Y2CoNi4Ge3 (P-4m2)

The starting structure is a calculated one from the Alexandria database (agm004508481).

Structure relaxed by PBEsol in the program VASP. Relaxed separately: the machine-learned potential PET-OMat-S and r2SCAN (VASP).

Computing times, on virtual CPUs of a shared AMD EPYC server
Method | k-points | One run
PBEsol (VASP) | 8×8×3 | not given
r2SCAN (VASP) | 8×8×3 | not given
mBEEF (VASP) | 8×8×3 | not given
PET-OMat-S | n/a | under 1 s on 1 CPU
PBEsol+DMFT (w2dynamics) | 10×10×4 | 13 min on 16 CPUs
One run is the wall time to compute the 10-atom cell from scratch, at fixed geometry with those k-points, plus any analysis of its bands, orbitals and charges, which differs between methods. DMFT's k-points and times are for primitive cells, which can have fewer atoms, and one run covers its bands and all the iterations of its loop.

The spins were started parallel, and another order may lie lower.

The crystal is tetragonal (P-4m2). Its primitive cell in JSON:
{"lattice_angstrom": [[3.9537, 0.0, 0.0], [0.0, 3.9537, 0.0], [0.0, 0.0, 9.6627]], "species": ["Co", "Ni", "Ni", "Ni", "Ni", "Ge", "Ge", "Ge", "Y", "Y"], "fractional": [[0.0, 0.0, 0.0], [0.5, 0.5, 0.5], [0.0, 0.0, 0.5], [0.0, 0.5, 0.8724], [0.5, 0.0, 0.1276], [0.5, 0.5, 0.0], [0.0, 0.5, 0.6323], [0.5, 0.0, 0.3677], [0.0, 0.5, 0.2464], [0.5, 0.0, 0.7536]]}

Method | Formation energy (eV/atom) | Spin moment per atom (μB) | Volume per atom (Å³) | Bulk modulus (GPa)
PBEsol | −0.622 | 0.22 | 15.10 | n/a
PET-OMat-S | −0.577 | n/a | 15.63 | 125
r2SCAN | −0.630 | 0.24 | 15.47 | n/a

It has no band gap in PBEsol, and the states at the Fermi level are mainly Ni d and Co d. With 10×10×4 k-points in place of 8×8×3, PBEsol gives a spin moment per atom of 0.19 μB. rMGGAC in the program VASP has no result, as it failed a test of convergence. Dynamical mean-field theory (PBEsol+DMFT in w2dynamics; U = 7.3 eV and J = 0.88 eV on Co d; U = 8.5 eV and J = 0.93 eV on Ni d) describes the paramagnet at 600 K. Such results depend on U and J. The paramagnet is a metal whose quasiparticles are damped, so its mass enhancement is rough. It has a mass enhancement of 2.9 and unscreened d moments of up to 1.3 μB.

At 0 K, PET-OMat-S finds no imaginary vibration in a supercell of 40 atoms.